Relaxed structures: AgCuAl

Films of AgCuAl with (010) faces were cut to different thicknesses. Each has the bulk's composition, and bare surfaces. Indices refer to the conventional cell of the ordered crystal (P21/m). The in-plane lattice was held at the bulk's, and all atoms relaxed.

AgCuAl (P21/m), relaxed in PBEsol (VASP):
{"group": "P2_1/m", "cell": {"a": 4.715, "b": 4.403, "c": 4.736, "beta": 119.63}, "sites": [["Ag", "2e", 0.3296, 0.75, 0.0107], ["Al", "2e", 0.3134, 0.25, 0.3285], ["Cu", "2e", 0.0223, 0.75, 0.3599]]}

AgCuAl (P21/m), relaxed in vdW-DF-C09 (SIESTA):
{"group": "P2_1/m", "cell": {"a": 4.734, "b": 4.425, "c": 4.76, "beta": 119.68}, "sites": [["Ag", "2e", 0.3295, 0.75, 0.0096], ["Al", "2e", 0.3146, 0.25, 0.329], ["Cu", "2e", 0.0191, 0.75, 0.3585]]}

The (010) surface of AgCuAl (P21/m), 4.4 Å film, relaxed in r2SCAN (VASP):
6
Lattice="4.8114 0.056 0 -2.3218 4.0739 0 0 0 15.2009" pbc="T T F"
Ag 3.207 2.713 6.331
Al 0.764 1.304 6.5
Cu 0.833 4.025 6.587
Cu 1.657 0.104 8.614
Al 1.726 2.826 8.701
Ag -0.717 1.417 8.87

The (010) surface of AgCuAl (P21/m), 4.4 Å film, relaxed in PBEsol (VASP):
6
Lattice="4.7356 0.0011 0 -2.332 4.0977 0 0 0 15.2009" pbc="T T F"
Ag 3.113 2.63 6.348
Al 0.725 1.247 6.486
Cu 0.771 3.984 6.584
Cu 1.633 0.114 8.617
Al 1.678 2.852 8.715
Ag -0.709 1.468 8.853

The (010) surface of AgCuAl (P21/m), 4.4 Å film, relaxed in vdW-DF-C09 (SIESTA):
6
Lattice="4.7606 -0.0007 0 -2.3457 4.1119 0 0 0 15.2009" pbc="T T F"
Ag 3.147 2.664 6.34
Al 0.75 1.284 6.441
Cu 0.796 4.024 6.596
Cu 1.619 0.087 8.605
Al 1.665 2.827 8.759
Ag -0.732 1.447 8.86

The (010) surface of AgCuAl (P21/m), 6.6 Å film, relaxed in r2SCAN (VASP):
9
Lattice="4.8114 0.056 0 -2.3218 4.0739 0 0 0 17.4019" pbc="T T F"
Al 0.851 1.328 6.44
Ag 3.21 2.765 6.381
Cu 0.8 3.997 6.601
Cu 1.669 0.136 8.701
Ag -0.713 1.367 8.701
Al 1.66 2.803 8.701
Cu 0.8 3.997 10.801
Al 0.851 1.328 10.962
Ag 3.21 2.765 11.021

The (010) surface of AgCuAl (P21/m), 6.6 Å film, relaxed in PBEsol (VASP):
9
Lattice="4.7356 0.0011 0 -2.332 4.0977 0 0 0 17.4019" pbc="T T F"
Al 0.797 1.294 6.428
Ag 3.125 2.708 6.381
Cu 0.762 4 6.595
Cu 1.63 0.112 8.701
Ag -0.715 1.403 8.701
Al 1.629 2.813 8.701
Cu 0.762 4 10.806
Al 0.797 1.294 10.974
Ag 3.125 2.708 11.021

The (010) surface of AgCuAl (P21/m), 6.6 Å film, relaxed in vdW-DF-C09 (SIESTA):
9
Lattice="4.7606 -0.0007 0 -2.3457 4.1119 0 0 0 17.4019" pbc="T T F"
Al 0.795 1.3 6.384
Ag 3.144 2.716 6.361
Cu 0.766 4.028 6.58
Cu 1.638 0.094 8.701
Ag -0.716 1.406 8.701
Al 1.634 2.807 8.701
Cu 0.766 4.028 10.822
Al 0.795 1.3 11.018
Ag 3.144 2.716 11.04

The (010) surface of AgCuAl (P21/m), 8.8 Å film, relaxed in r2SCAN (VASP):
12
Lattice="4.8114 0.056 0 -2.3218 4.0739 0 0 0 19.6028" pbc="T T F"
Al 0.864 1.308 6.43
Ag 3.236 2.748 6.357
Cu 0.825 4.004 6.585
Cu 1.695 0.132 8.73
Ag -0.696 1.348 8.695
Al 1.661 2.794 8.665
Al 0.828 1.336 10.938
Ag 3.185 2.782 10.908
Cu 0.794 3.998 10.873
Cu 1.665 0.126 13.018
Ag -0.746 1.382 13.246
Al 1.625 2.822 13.172

The (010) surface of AgCuAl (P21/m), 8.8 Å film, relaxed in PBEsol (VASP):
12
Lattice="4.7356 0.0011 0 -2.332 4.0977 0 0 0 19.6028" pbc="T T F"
Al 0.806 1.262 6.419
Ag 3.143 2.682 6.354
Cu 0.776 3.994 6.578
Cu 1.649 0.098 8.724
Ag -0.704 1.376 8.692
Al 1.625 2.802 8.663
Al 0.779 1.297 10.94
Ag 3.108 2.723 10.911
Cu 0.755 4 10.879
Cu 1.627 0.105 13.025
Ag -0.74 1.417 13.249
Al 1.598 2.837 13.184

The (010) surface of AgCuAl (P21/m), 8.8 Å film, relaxed in vdW-DF-C09 (SIESTA):
12
Lattice="4.7606 -0.0007 0 -2.3457 4.1119 0 0 0 19.6028" pbc="T T F"
Ag 3.16 2.694 6.336
Al 0.805 1.272 6.379
Cu 0.775 4.015 6.566
Cu 1.655 0.081 8.716
Ag -0.711 1.38 8.684
Al 1.629 2.803 8.662
Al 0.786 1.308 10.941
Ag 3.126 2.731 10.919
Cu 0.76 4.031 10.887
Cu 1.64 0.096 13.037
Al 1.61 2.839 13.224
Ag -0.745 1.417 13.267

The (010) surface of AgCuAl (P21/m), 11.0 Å film, relaxed in r2SCAN (VASP):
15
Lattice="4.8114 0.056 0 -2.3218 4.0739 0 0 0 21.8038" pbc="T T F"
Ag 3.23 2.756 6.333
Al 0.858 1.339 6.406
Cu 0.812 4.019 6.572
Cu 1.674 0.122 8.711
Ag -0.717 1.345 8.686
Al 1.642 2.793 8.657
Al 0.853 1.33 10.902
Ag 3.18 2.804 10.902
Cu 0.775 3.993 10.902
Cu 1.674 0.122 13.092
Ag -0.717 1.345 13.117
Al 1.642 2.793 13.147
Cu 0.812 4.019 15.232
Al 0.858 1.339 15.398
Ag 3.23 2.756 15.471

The (010) surface of AgCuAl (P21/m), 11.0 Å film, relaxed in PBEsol (VASP):
15
Lattice="4.7356 0.0011 0 -2.332 4.0977 0 0 0 21.8038" pbc="T T F"
Ag 3.14 2.702 6.344
Al 0.807 1.3 6.407
Cu 0.768 4.007 6.571
Cu 1.635 0.099 8.711
Ag -0.721 1.38 8.681
Al 1.608 2.807 8.663
Al 0.801 1.293 10.902
Ag 3.106 2.743 10.902
Cu 0.74 4.004 10.902
Cu 1.635 0.099 13.093
Ag -0.721 1.38 13.122
Al 1.608 2.807 13.141
Cu 0.768 4.007 15.233
Al 0.807 1.3 15.397
Ag 3.14 2.702 15.46

The (010) surface of AgCuAl (P21/m), 11.0 Å film, relaxed in vdW-DF-C09 (SIESTA):
15
Lattice="4.7606 -0.0007 0 -2.3457 4.1119 0 0 0 21.8038" pbc="T T F"
Ag 3.16 2.714 6.322
Al 0.807 1.308 6.364
Cu 0.772 4.032 6.557
Cu 1.643 0.082 8.693
Ag -0.727 1.382 8.673
Al 1.613 2.805 8.658
Al 0.804 1.298 10.902
Ag 3.128 2.751 10.902
Cu 0.742 4.033 10.902
Cu 1.643 0.082 13.111
Ag -0.727 1.382 13.131
Al 1.613 2.805 13.146
Cu 0.772 4.032 15.247
Al 0.807 1.308 15.44
Ag 3.16 2.714 15.482
